Relaxed structures: Sr

In pure Sr, every Sr atom was replaced by Be, Mg or Y. Each began in the structure of Sr, and the atoms and the lattice relaxed within its symmetry.

Be (P63/mmc), relaxed in AM05 (VASP):
{"group": "P6_3/mmc", "cell": {"a": 2.263, "c": 3.559}, "sites": [["Be", "2c", "1/3", "2/3", 0.25]]}

Mg (P63/mmc), relaxed in AM05 (VASP):
{"group": "P6_3/mmc", "cell": {"a": 3.183, "c": 5.146}, "sites": [["Mg", "2c", "1/3", "2/3", 0.25]]}
